Relaxed structures: PtSi

Films of PtSi with (100) faces were cut to different thicknesses. Each has the bulk's composition, and bare surfaces. The in-plane lattice was held at the bulk's, and all atoms relaxed.

The (100) surface of PtSi (Pnma), 5.6 Å film, relaxed in PBEsol (Quantum ESPRESSO):
8
Lattice="3.5993 0 0 0 5.9203 0 0 0 17.7736" pbc="T T F"
Si 2.699 5.444 6.646
Pt 0.9 4.136 7.402
Pt 2.699 1.756 7.542
Si 0.9 0.504 8.473
Si 2.699 3.465 9.3
Pt 0.9 4.716 10.231
Pt 2.699 1.176 10.372
Si 0.9 2.484 11.128

The (100) surface of PtSi (Pnma), 11.2 Å film, relaxed in PBEsol (Quantum ESPRESSO):
16
Lattice="3.5993 0 0 0 5.9203 0 0 0 23.3537" pbc="T T F"
Si 2.699 5.383 6.617
Pt 2.699 1.7 7.541
Pt 0.9 4.076 7.463
Si 0.9 0.471 8.389
Si 2.699 3.479 9.214
Pt 2.699 1.186 10.341
Pt 0.9 4.851 10.255
Si 0.9 2.535 11.222
Si 2.699 5.495 12.131
Pt 0.9 4.146 13.012
Pt 2.699 1.891 13.098
Si 0.9 0.518 14.139
Si 2.699 3.431 14.965
Pt 0.9 4.66 15.812
Pt 2.699 1.116 15.891
Si 0.9 2.423 16.736
